Relaxed structures: MoSn3S4Te4

One point defect at a time was put into MoSn3S4Te4: Mo-on-Sn antisite (3-fold site); Mo-on-Te antisite (3-fold site); Mo interstitial. The perfect cell has 24 atoms. Its lattice was held, and the atoms relaxed.

MoSn3S4Te4 (Cm), relaxed in r2SCAN:
{"group": "Cm", "cell": {"a": 13.38, "b": 8.099, "c": 7.841, "beta": 125.16}, "sites": [["Mo", "2a", 0.3983, 0, 0.1123], ["S", "2a", 0.0966, 0.5, 0.3711], ["S", "2a", 0.1293, 0, 0.4004], ["S", "4b", 0.3705, 0.2054, 0.8704], ["Sn", "2a", 0.3629, 0, 0.6061], ["Sn", "4b", 0.1295, 0.2333, 0.6388], ["Te", "2a", 0.1364, 0, 0.9236], ["Te", "2a", 0.1437, 0.5, 0.9097], ["Te", "4b", 0.3664, 0.2483, 0.3292]]}

MoSn3S4Te4 (Cm), relaxed in PBEsol:
{"group": "Cm", "cell": {"a": 13.459, "b": 7.611, "c": 7.911, "beta": 125.96}, "sites": [["Mo", "2a", 0.1106, 0.5, 0.3217], ["S", "2a", 0.3681, 0.5, 0.1302], ["S", "2a", 0.4063, 0, 0.1798], ["S", "4b", 0.1288, 0.2806, 0.134], ["Sn", "2a", 0.1322, 0.5, 0.8832], ["Sn", "4b", 0.3709, 0.2593, 0.3671], ["Te", "2a", 0.3433, 0, 0.633], ["Te", "2a", 0.3602, 0.5, 0.6483], ["Te", "4b", 0.1401, 0.2414, 0.6008]]}

A neutral Mo-on-Sn antisite (3-fold site) in MoSn3S4Te4 (Cm), 24-atom cell, relaxed in r2SCAN:
24
Lattice="0 -8.0993 0 -6.7688 4.0496 0.0564 -4.4045 0 -12.6344" pbc="T T T"
Mo -6.305 -4.05 -12.162
Te -4.101 0 -10.464
Te -4.29 -4.05 -10.369
Te -7.843 -2.228 -10.337
Te -7.843 2.228 -10.337
Sn -5.496 -6.228 -8.751
Sn -5.496 -1.871 -8.751
Mo -8.902 -4.05 -8.28
S -6.856 -4.05 -7.394
S -3.313 -6.441 -7.215
S -3.313 -1.658 -7.215
S -6.565 0 -7.23
Sn -4.712 0 -5.479
Te -2.152 0 -4.008
Te -2.054 -4.05 -3.915
Te -5.976 -1.966 -3.647
Te -5.976 1.966 -3.647
Sn -3.42 -6.049 -2.285
Sn -3.42 -2.05 -2.285
Mo -6.906 0 -1.707
S -4.804 0 -0.896
S -1.186 -5.911 -0.713
S -1.186 -2.188 -0.713
S -4.021 -4.05 -0.612

A neutral Mo-on-Sn antisite (3-fold site) in MoSn3S4Te4 (Cm), 24-atom cell, relaxed in PBEsol:
24
Lattice="0 -7.6113 0 -6.7292 3.8057 0.0844 -4.3274 0 -12.7532" pbc="T T T"
Mo -6.273 -3.806 -12.257
Te -4.156 -3.806 -10.629
Te -7.73 -2.032 -10.473
Te -3.927 0 -10.541
Te -7.73 2.032 -10.473
Sn -5.436 -5.791 -8.783
Sn -5.436 -1.82 -8.783
Mo -8.796 -3.806 -8.385
S -6.707 -3.806 -7.464
S -3.145 -5.947 -7.333
S -3.145 -1.664 -7.333
S -6.48 0 -7.253
Sn -4.444 0 -5.662
Te -1.762 0 -3.966
Te -2.052 -3.806 -3.935
Te -6.055 -1.824 -3.651
Te -6.055 1.824 -3.651
Sn -3.497 -5.736 -2.195
Sn -3.497 -1.875 -2.195
Mo -7.037 0 -1.668
S -4.892 0 -0.838
S -1.269 -5.677 -0.702
S -1.269 -1.934 -0.702
S -4.105 -3.806 -0.57

A neutral Mo-on-Te antisite (3-fold site) in MoSn3S4Te4 (Cm), 24-atom cell, relaxed in r2SCAN:
24
Lattice="0 -8.0993 0 -6.7688 4.0496 0.0564 -4.4045 0 -12.6344" pbc="T T T"
Sn -6.855 -4.05 -11.841
Mo -9.706 -4.05 -10.642
Te -3.693 -4.05 -10.134
Te -8.286 -1.929 -9.956
Te -8.286 1.929 -9.956
Sn -4.847 -6.547 -8.998
Sn -4.847 -1.552 -8.998
Mo -8.909 -4.05 -8.148
S -6.745 -4.05 -7.843
S -6.396 0 -7.609
S -3.31 -6.437 -6.94
S -3.31 -1.662 -6.94
Sn -4.754 0 -5.497
Te -2.237 -4.05 -3.963
Te -2.186 0 -3.859
Te -6.072 -1.983 -3.738
Te -6.072 1.983 -3.738
Sn -3.513 -6.094 -2.34
Sn -3.513 -2.005 -2.34
Mo -6.943 0 -1.965
S -4.876 0 -1.029
S -1.352 -5.731 -0.782
S -1.352 -2.368 -0.782
S -4.847 -4.05 -0.318

A neutral Mo-on-Te antisite (3-fold site) in MoSn3S4Te4 (Cm), 24-atom cell, relaxed in PBEsol:
24
Lattice="0 -7.6113 0 -6.7292 3.8057 0.0844 -4.3274 0 -12.7532" pbc="T T T"
Sn -6.694 -3.806 -11.945
Te -3.628 -3.806 -10.571
Mo -9.751 -3.806 -10.534
Te -8.105 -1.783 -10.082
Te -8.105 1.783 -10.082
Sn -4.883 -5.999 -8.9
Sn -4.883 -1.612 -8.9
Mo -8.886 -3.806 -8.33
S -6.518 -3.806 -8.266
S -6.357 0 -7.5
S -3.174 -5.928 -7.019
S -3.174 -1.683 -7.019
Sn -4.559 0 -5.529
Te -2.227 -3.806 -3.989
Te -6.079 -1.958 -3.789
Te -2.074 0 -3.79
Te -6.079 1.958 -3.789
Sn -3.62 -5.66 -2.188
Sn -3.62 -1.952 -2.188
Mo -6.972 0 -2.009
S -4.918 0 -0.969
S -1.308 -5.483 -0.833
S -1.308 -2.129 -0.833
S -4.701 -3.806 -0.302

A neutral Mo interstitial in MoSn3S4Te4 (Cm), 24-atom cell, relaxed in r2SCAN:
25
Lattice="0 -8.0993 0 -6.7688 4.0496 0.0564 -4.4045 0 -12.6344" pbc="T T T"
Sn -6.484 -4.527 -11.504
Te -4.149 -0.3 -10.418
Te -7.961 -2.433 -10.318
Te -4.025 -4.406 -10.212
Te -7.939 1.612 -10.182
Sn -5.481 -2.264 -8.768
Sn -5.472 -6.532 -8.627
Mo -8.889 -4.386 -8.41
S -6.792 -4.356 -7.511
S -3.183 -2.106 -7.311
S -3.213 -6.834 -7.195
S -6.559 -0.397 -7.2
Sn -4.482 -0.565 -5.776
Te -5.551 2.16 -4.182
Te -2.083 -3.616 -4.084
Te -1.988 0.123 -3.817
Te -6.013 -1.843 -3.629
Sn -3.206 -5.712 -2.48
Mo -6.652 -4.581 -2.25
Sn -3.523 -1.841 -2.16
Mo -6.742 0.733 -2.163
S -4.745 0.522 -1.121
S -1.081 -5.264 -0.992
S -4.763 -4.092 -1.029
S -1.084 -1.797 -0.834

A neutral Mo interstitial in MoSn3S4Te4 (Cm), 24-atom cell, relaxed in PBEsol:
25
Lattice="0 -7.6113 0 -6.7292 3.8057 0.0844 -4.3274 0 -12.7532" pbc="T T T"
Sn -6.64 -4.239 -11.875
Te -4.066 -4.07 -10.563
Te -4.01 -0.229 -10.545
Te -8.002 -2.121 -10.246
Te -7.935 1.462 -10.151
Sn -5.471 -2.09 -8.839
Sn -5.424 -6.028 -8.728
Mo -8.838 -4.058 -8.442
S -6.737 -4.034 -7.552
S -3.214 -2.013 -7.377
S -3.197 -6.235 -7.264
S -6.492 -0.268 -7.19
Sn -4.401 -0.405 -5.802
Te -1.922 -3.451 -4.127
Te -1.804 0.049 -4.056
Te -5.57 2.112 -3.982
Te -5.944 -1.774 -3.626
Sn -3.099 -5.526 -2.528
Sn -3.402 -1.729 -2.253
Mo -6.662 0.537 -2.096
Mo -6.639 -4.077 -1.999
S -0.919 -5.46 -1.099
S -4.576 -3.826 -1.033
S -4.648 0.349 -1.048
S -1.151 -1.797 -0.79
